Relaxed structures: PbTi2GeO6

In PbTi2GeO6, every Ti atom was replaced by Cr or Mn. Each began in the structure of PbTi2GeO6, and the atoms and the lattice relaxed within its symmetry.

PbCr2GeO6 (P4mm), held on the lattice of PbTi2GeO6, spin-polarized, relaxed in rev-vdW-DF2 (VASP):
{"group": "P4mm", "cell": {"a": 3.807, "c": 8.986}, "sites": [["Cr", "1b", 0.5, 0.5, 0.2822], ["Cr", "1b", 0.5, 0.5, 0.8087], ["Ge", "1a", 0, 0, 0.1013], ["O", "1b", 0.5, 0.5, 0.4716], ["O", "1b", 0.5, 0.5, 0.9933], ["O", "2c", 0, 0.5, 0.2274], ["O", "2c", 0, 0.5, 0.7496], ["Pb", "1a", 0, 0, 0.579]]}
